Na4Hg2SbAs (Amm2)

This crystal was modelled from Na2AgSb (Cmcm) by replacing 50% of the Sb by As in an ordered pattern, then replacing Ag by Hg.

The geometry is from PBE (VASP, 450 eV cutoff) under symmetry constraints. Values from the machine-learned potential PET-MAD-S 1.6 follow a separate relaxation.

Computing times, on virtual CPUs of a shared server
Method | k-points | One run
PBE (VASP) | 6×6×7 | not given
r2SCAN (GPAW) | 6×6×7 | 3 min on 8 CPUs
PET-MAD-S 1.6 | n/a | under 1 s on 1 CPU
One run is the wall time to compute the 8-atom cell from scratch, at fixed geometry with those k-points, plus any analysis of its bands, orbitals and charges, which differs between methods.

A machine-learned potential finds that this structure, once disturbed, distorts and gains at least 61 meV per atom. The density of states is a broadened average over interpolated bands, and can be 20% or more from the value at the Fermi level itself.

The crystal is orthorhombic (Amm2). Its primitive cell in POSCAR format:
Na4Hg2SbAs
1.0
4.5185 -4.0898 0
4.5185 4.0898 0
0 0 5.7773
Na Hg As Sb
4 2 1 1
Direct
0.6663 0.9651 0.75
0.336 0.0177 0.25
0.0349 0.3337 0.75
0.9823 0.664 0.25
0.4891 0.5109 0.0007
0.4891 0.5109 0.4993
0.1842 0.8158 0.75
0.818 0.182 0.25

Formation energy (eV/atom): PBE gives −0.254, PET-MAD-S 1.6 gives −0.320
Volume per atom (Å³): PBE gives 26.69, PET-MAD-S 1.6 gives 25.83
Density of states at E_F (states/eV per atom): PBE gives 0.33

It has no band gap in PBE.

At 0 K, PET-MAD-S 1.6 finds a vibration that is very soft or unstable.